Relaxed structures: Mn2Co2Al7

In Mn2Co2Al7, every Co atom was replaced by Fe or Ni. Each began in the structure of Mn2Co2Al7, and the atoms and the lattice relaxed within its symmetry.

Mn2Co2Al7 (C2/m), spin-polarized, relaxed in PBEsol (VASP):
{"group": "C2/m", "cell": {"a": 5.936, "b": 7.762, "c": 6.403, "beta": 101.15}, "sites": [["Al", "2c", 0, 0, 0.5], ["Al", "4i", 0.2012, 0, 0.9437], ["Al", "8j", 0.2116, 0.2894, 0.6966], ["Co", "4g", 0, 0.2797, 0], ["Mn", "4i", 0.1077, 0.5, 0.3768]]}

Mn2Co2Al7 (C2/m), spin-polarized, relaxed in BEEF-vdW (VASP) (doubtful):
{"group": "C2/m", "cell": {"a": 6.292, "b": 7.562, "c": 6.463, "beta": 103.21}, "sites": [["Al", "2c", 0, 0, 0.5], ["Al", "4i", 0.1808, 0, 0.9338], ["Al", "8j", 0.2115, 0.3006, 0.6948], ["Co", "4g", 0, 0.2978, 0], ["Mn", "4i", 0.1153, 0.5, 0.3592]]}

Mn2Fe2Al7 (C2/m), spin-polarized, relaxed in PBEsol (VASP):
{"group": "C2/m", "cell": {"a": 6.086, "b": 7.518, "c": 6.416, "beta": 100.76}, "sites": [["Al", "2c", 0, 0, 0.5], ["Al", "4i", 0.1808, 0, 0.9284], ["Al", "8j", 0.217, 0.2969, 0.7016], ["Fe", "4g", 0, 0.2991, 0], ["Mn", "4i", 0.1113, 0.5, 0.3802]]}

Mn2Fe2Al7 (C2/m), spin-polarized, relaxed in BEEF-vdW (VASP) (doubtful):
{"group": "C2/m", "cell": {"a": 6.327, "b": 7.618, "c": 6.476, "beta": 103.89}, "sites": [["Al", "2c", 0, 0, 0.5], ["Al", "4i", 0.174, 0, 0.9329], ["Al", "8j", 0.2106, 0.3029, 0.6898], ["Fe", "4g", 0, 0.3019, 0], ["Mn", "4i", 0.115, 0.5, 0.3475]]}

Mn2Ni2Al7 (C2/m), relaxed in PBEsol (VASP):
{"group": "C2/m", "cell": {"a": 6.0, "b": 7.797, "c": 6.385, "beta": 101.87}, "sites": [["Al", "2c", 0, 0, 0.5], ["Al", "4i", 0.2043, 0, 0.9456], ["Al", "8j", 0.2105, 0.2897, 0.6941], ["Mn", "4i", 0.1072, 0.5, 0.3756], ["Ni", "4g", 0, 0.2799, 0]]}

Mn2Ni2Al7 (C2/m), relaxed in BEEF-vdW (VASP) (doubtful: the cells may be in different spin or electronic states, so their differences needn't come from the stated change):
{"group": "C2/m", "cell": {"a": 6.078, "b": 7.841, "c": 6.443, "beta": 101.81}, "sites": [["Al", "2c", 0, 0, 0.5], ["Al", "4i", 0.2005, 0, 0.9433], ["Al", "8j", 0.2109, 0.2904, 0.6934], ["Mn", "4i", 0.1088, 0.5, 0.3755], ["Ni", "4g", 0, 0.2818, 0]]}
